Relaxed structures: Pd5In2Ge

Films of Pd5In2Ge with (100) faces were cut to different thicknesses. Each has the bulk's composition, and bare surfaces. Indices refer to the conventional cell of the ordered crystal (Pbam). The in-plane lattice was held at the bulk's, and all atoms relaxed.

The (100) surface of Pd5In2Ge (Pbam), 5.6 Å film, relaxed in r2SCAN:
16
Lattice="10.8814 0 0 0 4.237 0 0 0 17.7718" pbc="T T F"
Pd 9.68 2.119 6.72
In 7.025 2.119 6.947
Pd 2.459 0 6.969
Ge 0.013 0 7.179
In 3.841 2.119 7.885
Pd 5.521 0 8.009
Pd 8.43 0 8.08
Pd 1.115 2.119 8.168
Pd 6.556 2.119 9.604
Pd 2.99 0 9.692
Pd 0.08 0 9.762
In 9.282 2.119 9.887
Ge 5.454 0 10.593
Pd 7.9 0 10.802
In 1.585 2.119 10.825
Pd 4.239 2.119 11.052

The (100) surface of Pd5In2Ge (Pbam), 5.6 Å film, relaxed in PBEsol:
16
Lattice="10.8095 0 0 0 4.2132 0 0 0 17.7718" pbc="T T F"
Pd 9.617 2.107 6.768
In 6.96 2.107 6.911
Pd 2.46 0 7.017
Ge 0.023 0 7.2
Pd 5.489 0 7.992
In 3.825 2.107 7.973
Pd 8.347 0 8.059
Pd 1.113 2.107 8.203
Pd 6.518 2.107 9.569
Pd 2.942 0 9.713
Pd 0.084 0 9.78
In 9.23 2.107 9.799
Ge 5.428 0 10.571
Pd 7.865 0 10.755
In 1.555 2.107 10.861
Pd 4.212 2.107 11.004

The (100) surface of Pd5In2Ge (Pbam), 8.4 Å film, relaxed in r2SCAN:
24
Lattice="10.8814 0 0 0 4.237 0 0 0 20.5625" pbc="T T F"
In 6.838 2.119 6.72
Pd 9.534 2.119 6.791
Pd 2.182 0 7.059
Ge 10.675 0 7.441
In 3.64 2.119 7.695
Pd 5.319 0 7.79
Pd 8.142 0 8.006
Pd 0.915 2.119 8.416
Pd 6.538 2.119 9.423
In 9.22 2.119 9.57
Pd 2.983 0 9.683
Pd 0 0 10.281
Ge 5.441 0 10.281
Pd 7.899 0 10.879
In 1.661 2.119 10.993
Pd 4.343 2.119 11.14
Pd 9.966 2.119 12.147
Pd 2.74 0 12.557
Pd 5.562 0 12.773
In 7.241 2.119 12.867
Ge 0.206 0 13.121
Pd 8.699 0 13.504
Pd 1.347 2.119 13.771
In 4.044 2.119 13.842

The (100) surface of Pd5In2Ge (Pbam), 8.4 Å film, relaxed in PBEsol:
24
Lattice="10.8095 0 0 0 4.2132 0 0 0 20.5625" pbc="T T F"
In 6.795 2.107 6.729
Pd 9.479 2.107 6.816
Pd 2.199 0 7.095
Ge 10.623 0 7.45
Pd 5.302 0 7.804
In 3.637 2.107 7.802
Pd 8.09 0 8.018
Pd 0.92 2.107 8.43
Pd 6.496 2.107 9.426
In 9.167 2.107 9.561
Pd 2.952 0 9.704
Pd 0 0 10.281
Ge 5.405 0 10.281
Pd 7.858 0 10.858
In 1.642 2.107 11.002
Pd 4.314 2.107 11.137
Pd 9.89 2.107 12.132
Pd 2.719 0 12.544
Pd 5.508 0 12.759
In 7.173 2.107 12.761
Ge 0.186 0 13.112
Pd 8.611 0 13.467
Pd 1.331 2.107 13.747
In 4.014 2.107 13.833

The (100) surface of Pd5In2Ge (Pbam), 11.2 Å film, relaxed in r2SCAN:
32
Lattice="10.8814 0 0 0 4.237 0 0 0 23.3532" pbc="T T F"
Pd 9.62 2.119 6.676
In 6.901 2.119 6.77
Pd 2.329 0 7.104
Ge 10.801 0 7.32
In 3.762 2.119 7.819
Pd 5.451 0 7.912
Pd 8.265 0 7.946
Pd 0.975 2.119 8.342
In 9.312 2.119 9.423
Pd 6.611 2.119 9.518
Pd 3.146 0 9.733
Pd 0.097 0 10.203
Ge 5.524 0 10.447
Pd 8.049 0 10.816
In 1.749 2.119 10.922
Pd 4.459 2.119 11.329
Pd 9.9 2.119 12.024
In 7.19 2.119 12.431
Pd 2.608 0 12.537
Ge 0.083 0 12.906
Pd 5.537 0 13.15
Pd 8.586 0 13.62
Pd 1.17 2.119 13.835
In 3.872 2.119 13.931
Pd 6.416 2.119 15.012
Pd 0.011 0 15.441
Pd 2.824 0 15.407
In 9.203 2.119 15.534
Ge 5.36 0 16.033
Pd 7.77 0 16.249
In 1.46 2.119 16.583
Pd 4.18 2.119 16.678

The (100) surface of Pd5In2Ge (Pbam), 11.2 Å film, relaxed in PBEsol:
32
Lattice="10.8095 0 0 0 4.2132 0 0 0 23.3532" pbc="T T F"
Pd 9.559 2.107 6.713
In 6.85 2.107 6.786
Pd 2.329 0 7.157
Ge 10.736 0 7.343
Pd 5.419 0 7.938
In 3.747 2.107 7.921
Pd 8.203 0 7.967
Pd 0.976 2.107 8.372
In 9.252 2.107 9.431
Pd 6.562 2.107 9.523
Pd 3.108 0 9.77
Pd 0.093 0 10.212
Ge 5.49 0 10.461
Pd 8.009 0 10.808
In 1.721 2.107 10.952
Pd 4.422 2.107 11.327
Pd 9.827 2.107 12.026
In 7.126 2.107 12.401
Pd 2.604 0 12.545
Ge 0.085 0 12.892
Pd 5.498 0 13.141
Pd 8.513 0 13.584
Pd 1.158 2.107 13.83
In 3.847 2.107 13.923
Pd 6.381 2.107 14.981
Pd 0.014 0 15.416
Pd 2.798 0 15.387
In 9.152 2.107 15.432
Ge 5.331 0 16.01
Pd 7.734 0 16.196
In 1.445 2.107 16.568
Pd 4.154 2.107 16.64

The (100) surface of Pd5In2Ge (Pbam), 14.0 Å film, relaxed in r2SCAN:
40
Lattice="10.8814 0 0 0 4.237 0 0 0 26.1439" pbc="T T F"
In 6.821 2.119 6.708
Pd 9.546 2.119 6.703
Pd 2.2 0 7.087
Ge 10.685 0 7.397
Pd 5.318 0 7.82
In 3.64 2.119 7.782
Pd 8.146 0 7.919
Pd 0.885 2.119 8.402
Pd 6.486 2.119 9.431
In 9.217 2.119 9.46
Pd 2.99 0 9.728
Pd 10.862 0 10.287
Ge 5.391 0 10.35
Pd 7.922 0 10.757
In 1.628 2.119 10.992
Pd 4.355 2.119 11.263
Pd 9.831 2.119 12.119
In 7.071 2.119 12.269
Pd 2.466 0 12.574
Ge 0 0 13.072
Pd 5.441 0 13.072
Pd 8.415 0 13.57
In 3.81 2.119 13.875
Pd 1.05 2.119 14.025
Pd 6.526 2.119 14.881
In 9.253 2.119 15.152
Pd 2.96 0 15.387
Ge 5.491 0 15.794
Pd 0.019 0 15.857
Pd 7.891 0 16.416
In 1.664 2.119 16.684
Pd 4.396 2.119 16.713
Pd 9.997 2.119 17.742
Pd 2.736 0 18.225
Pd 5.563 0 18.324
In 7.241 2.119 18.362
Ge 0.196 0 18.747
Pd 8.681 0 19.057
Pd 1.335 2.119 19.441
In 4.06 2.119 19.436

The (100) surface of Pd5In2Ge (Pbam), 14.0 Å film, relaxed in PBEsol:
40
Lattice="10.8095 0 0 0 4.2132 0 0 0 26.1439" pbc="T T F"
In 6.794 2.107 6.734
Pd 9.508 2.107 6.751
Pd 2.23 0 7.155
Ge 10.647 0 7.428
Pd 5.312 0 7.853
Pd 8.109 0 7.95
In 3.65 2.107 7.909
Pd 0.906 2.107 8.445
Pd 6.452 2.107 9.448
In 9.172 2.107 9.475
Pd 2.969 0 9.78
Pd 10.801 0 10.308
Ge 5.373 0 10.373
Pd 7.895 0 10.762
In 1.614 2.107 11.034
Pd 4.331 2.107 11.275
Pd 9.763 2.107 12.123
In 7.02 2.107 12.261
Pd 2.467 0 12.592
Ge 0 0 13.072
Pd 5.405 0 13.072
Pd 8.342 0 13.552
In 3.789 2.107 13.883
Pd 1.046 2.107 14.021
Pd 6.479 2.107 14.869
In 9.196 2.107 15.11
Pd 2.914 0 15.382
Pd 0.008 0 15.836
Ge 5.437 0 15.77
Pd 7.841 0 16.364
In 1.638 2.107 16.669
Pd 4.357 2.107 16.696
Pd 9.904 2.107 17.699
Pd 2.701 0 18.194
In 7.159 2.107 18.235
Pd 5.497 0 18.291
Ge 0.163 0 18.716
Pd 8.58 0 18.989
Pd 1.302 2.107 19.393
In 4.016 2.107 19.41
